Relaxed structures: In3GaSb2P2

Hydrostatic pressure was applied to In3GaSb2P2. The atoms and the lattice relaxed at each pressure.

In3GaSb2P2 (Cmm2), at 1 GPa, relaxed in PBEsol:
{"group": "Cmm2", "cell": {"a": 8.506, "b": 8.595, "c": 6.078}, "sites": [["Ga", "2a", 0, 0, 0.472], ["In", "2b", 0, 0.5, 0.4787], ["In", "4c", 0.25, 0.25, 0.027], ["P", "4d", 0.2399, 0, 0.2588], ["Sb", "4e", 0, 0.2392, 0.7388]]}

In3GaSb2P2 (Cmm2), at 2 GPa, relaxed in PBEsol:
{"group": "Cmm2", "cell": {"a": 8.458, "b": 8.55, "c": 6.046}, "sites": [["Ga", "2a", 0, 0, 0.4718], ["In", "2b", 0, 0.5, 0.4786], ["In", "4c", 0.25, 0.25, 0.0273], ["P", "4d", 0.2399, 0, 0.2588], ["Sb", "4e", 0, 0.2391, 0.7387]]}

In3GaSb2P2 (Cmm2), at 3 GPa, relaxed in PBEsol:
{"group": "Cmm2", "cell": {"a": 8.413, "b": 8.509, "c": 6.015}, "sites": [["Ga", "2a", 0, 0, 0.4715], ["In", "2b", 0, 0.5, 0.4785], ["In", "4c", 0.25, 0.25, 0.0276], ["P", "4d", 0.2398, 0, 0.2589], ["Sb", "4e", 0, 0.2389, 0.7386]]}

In3GaSb2P2 (Cmm2), at 4 GPa, relaxed in PBEsol:
{"group": "Cmm2", "cell": {"a": 8.372, "b": 8.471, "c": 5.987}, "sites": [["Ga", "2a", 0, 0, 0.4711], ["In", "2b", 0, 0.5, 0.4785], ["In", "4c", 0.25, 0.25, 0.0278], ["P", "4d", 0.2399, 0, 0.2589], ["Sb", "4e", 0, 0.2387, 0.7385]]}
